Relaxed structures: Rh3Al

In Rh3Al, a fraction x of the Al atoms was replaced by Ti. Every composition used one cell of 16 atoms with 4 of these sites, and the atoms and the lattice relaxed.

Rh3Al (Pmmn), relaxed in PBEsol (GPAW):
{"group": "Pmmn", "origin": 2, "cell": {"a": 4.373, "b": 5.428, "c": 4.603}, "sites": [["Al", "2b", 0.25, 0.75, 0.1668], ["Rh", "2a", 0.25, 0.25, 0.1666], ["Rh", "4e", 0.25, 0.5016, 0.6688]]}

Rh12TiAl3 (Fmm2), relaxed in PBEsol (GPAW):
{"group": "Fmm2", "cell": {"a": 8.735, "b": 10.872, "c": 9.252}, "sites": [["Al", "4a", 0, 0, 0.6669], ["Al", "8b", 0.25, 0.25, 0.3334], ["Rh", "8c", 0, 0.1238, 0.4174], ["Rh", "8c", 0, 0.1246, 0.9128], ["Rh", "8c", 0, 0.2475, 0.1659], ["Rh", "8d", 0.248, 0, 0.3355], ["Rh", "16e", 0.249, 0.126, 0.0848], ["Ti", "4a", 0, 0, 0.1639]]}

Rh6TiAl (Pmm2), relaxed in r2SCAN (VASP):
{"group": "Pmm2", "cell": {"a": 4.367, "b": 5.456, "c": 4.673}, "sites": [["Al", "1b", 0, 0.5, 0.8344], ["Rh", "1a", 0, 0, 0.8251], ["Rh", "1d", 0.5, 0.5, 0.1667], ["Rh", "2g", 0, 0.2534, 0.33], ["Rh", "2h", 0.5, 0.2498, 0.6708], ["Ti", "1c", 0.5, 0, 0.1723]]}

Rh6TiAl (Pmm2), relaxed in PBEsol (GPAW):
{"group": "Pmm2", "cell": {"a": 4.356, "b": 5.438, "c": 4.657}, "sites": [["Al", "1b", 0, 0.5, 0.834], ["Rh", "1a", 0, 0, 0.8254], ["Rh", "1d", 0.5, 0.5, 0.1679], ["Rh", "2g", 0, 0.2526, 0.3304], ["Rh", "2h", 0.5, 0.2494, 0.67], ["Ti", "1c", 0.5, 0, 0.172]]}

Rh12Ti3Al (Fmm2), relaxed in PBEsol (GPAW):
{"group": "Fmm2", "cell": {"a": 8.691, "b": 10.901, "c": 9.358}, "sites": [["Al", "4a", 0, 0, 0.6674], ["Rh", "8c", 0, 0.1233, 0.4174], ["Rh", "8c", 0, 0.1238, 0.9133], ["Rh", "8c", 0, 0.2473, 0.1626], ["Rh", "8d", 0.2475, 0, 0.3352], ["Rh", "16e", 0.2498, 0.1256, 0.0851], ["Ti", "4a", 0, 0, 0.1643], ["Ti", "8b", 0.25, 0.25, 0.3356]]}

Rh3Ti (Pmmn), relaxed in r2SCAN (VASP):
{"group": "Pmmn", "origin": 2, "cell": {"a": 4.347, "b": 5.479, "c": 4.732}, "sites": [["Rh", "2a", 0.25, 0.25, 0.1732], ["Rh", "4e", 0.25, 0.5028, 0.6695], ["Ti", "2b", 0.25, 0.75, 0.1698]]}

Rh3Ti (Pmmn), relaxed in PBEsol (GPAW):
{"group": "Pmmn", "origin": 2, "cell": {"a": 4.331, "b": 5.453, "c": 4.709}, "sites": [["Rh", "2a", 0.25, 0.25, 0.1729], ["Rh", "4e", 0.25, 0.5023, 0.6691], ["Ti", "2b", 0.25, 0.75, 0.1696]]}
